Crystal record: Au4N3F3 (C2)

The starting structure is that of Au2O3 (Fdd2), with O replaced by equal parts of N and F in one ordered arrangement.

Structure relaxed by PBE in a DFT program. Also run on that structure: r2SCAN. Relaxed separately: the machine-learned potential PET-MAD-S 1.6.

Computing times, on virtual CPUs of a shared Intel Xeon (Granite Rapids) server
Method | k-points | One run
PBE | 9×9×5 | 75 s on 4 CPUs
r2SCAN | 9×9×5 | 5.8 min on 1 CPU
PET-MAD-S 1.6 | n/a | under 1 s on 1 CPU
One run is the wall time to compute the 10-atom cell from scratch, at fixed geometry with those k-points, plus any analysis of its bands, orbitals and charges, which differs between methods.

The crystal is monoclinic (C2). Its primitive cell in JSON:
{"lattice_angstrom": [[5.5861, -2.1314, 0.315], [5.5861, 2.1314, 0.315], [-5.2066, 0.0, 6.2069]], "species": ["N", "N", "N", "F", "F", "F", "Au", "Au", "Au", "Au"], "fractional": [[0.4818, 0.5182, 0.0], [0.0397, 0.3126, 0.3434], [0.6874, 0.9603, 0.6566], [0.1789, 0.8211, 0.5], [0.4656, 0.2243, 0.1699], [0.7757, 0.5344, 0.8301], [0.5922, 0.0643, 0.9007], [0.9357, 0.4078, 0.0993], [0.5991, 0.6203, 0.4166], [0.3797, 0.4009, 0.5834]]}

Band gap (eV): PBE gives 0.09, r2SCAN gives 0.21
Formation energy (eV/atom): PBE gives 0.399, PET-MAD-S 1.6 gives 0.335
Volume per atom (Å³): PBE gives 15.48, PET-MAD-S 1.6 gives 14.66
Highest phonon at Γ (cm⁻¹): PBE gives 611, PET-MAD-S 1.6 gives 639

At 0 K, PBE finds it unstable, with imaginary vibration at the zone centre (down to 153i cm⁻¹). In PBE it is unstable against its elements.